Crystal record: Sn2Zn3Te5 (I-4m2)

This crystal was derived from Mg2Zn3Se5 (I-4m2; itself made from ZnSe by substitution) by replacing Se by Te, then replacing Mg by Sn.

How was it computed?
Structure relaxed by r2SCAN in our DFT code. Also run on that structure: the hybrid HSE06 (VASP). Relaxed separately: PBEsol (our DFT code).

Computing times, on virtual CPUs of a shared AMD EPYC server
Method | k-points | One run
r2SCAN (our DFT code) | 6×6×6 | 2.2 min on 1 CPU
PBEsol (our DFT code) | 6×6×6 | 66 s on 1 CPU
r2SCAN+D3(BJ) (our DFT code) | 6×6×6 | 1.6 min on 1 CPU
rMGGAC (VASP) | 6×6×6 | not given
B3PW91 (VASP) | 3×3×3 | not given
HSE06 (VASP) | 3×3×3 | not given
One run is the wall time to compute the 10-atom cell from scratch, at fixed geometry with those k-points, plus any analysis of its bands, orbitals and charges, which differs between methods.

A machine-learned potential finds that this structure, once disturbed, distorts and gains at least 64 meV per atom. Spin-orbit coupling is left out of the properties listed below, though the crystal holds Te.

What does the calculation predict?
Property | Method and value
Band gap (eV) | r2SCAN gives 0.37, HSE06 gives 0.64, PBEsol gives 0.15
Formation energy (eV/atom) | r2SCAN gives −0.261, PBEsol gives −0.160
Volume per atom (Å³) | r2SCAN gives 34.53, PBEsol gives 33.58
Harmonic-mean electron mass (m_e) | r2SCAN gives 0.415

In r2SCAN the gap is indirect; the valence edge is mainly Te p; the conduction edge is mainly Sn p, Zn s and Te p. The hybrid B3PW91 in the program VASP disagrees on the band gap, giving 0.97 eV.

What is known of its stability?
At 0 K, r2SCAN finds it unstable, with imaginary vibration at the zone centre (down to 39i cm⁻¹).

Where are the atoms?
data_Sn2Zn3Te5
_symmetry_space_group_name_H-M 'I-4m2'
_symmetry_Int_Tables_number 119
_cell_length_a 4.439
_cell_length_b 4.439
_cell_length_c 35.04
_cell_angle_alpha 90
_cell_angle_beta 90
_cell_angle_gamma 90
loop_
_atom_site_label
_atom_site_fract_x
_atom_site_fract_y
_atom_site_fract_z
Sn1 0 0 0.3961
Zn1 0 0 0
Zn2 0 0 0.2077
Te1 0 0.5 0.0423
Te2 0.5 0 0.1654
Te3 0 0.5 0.25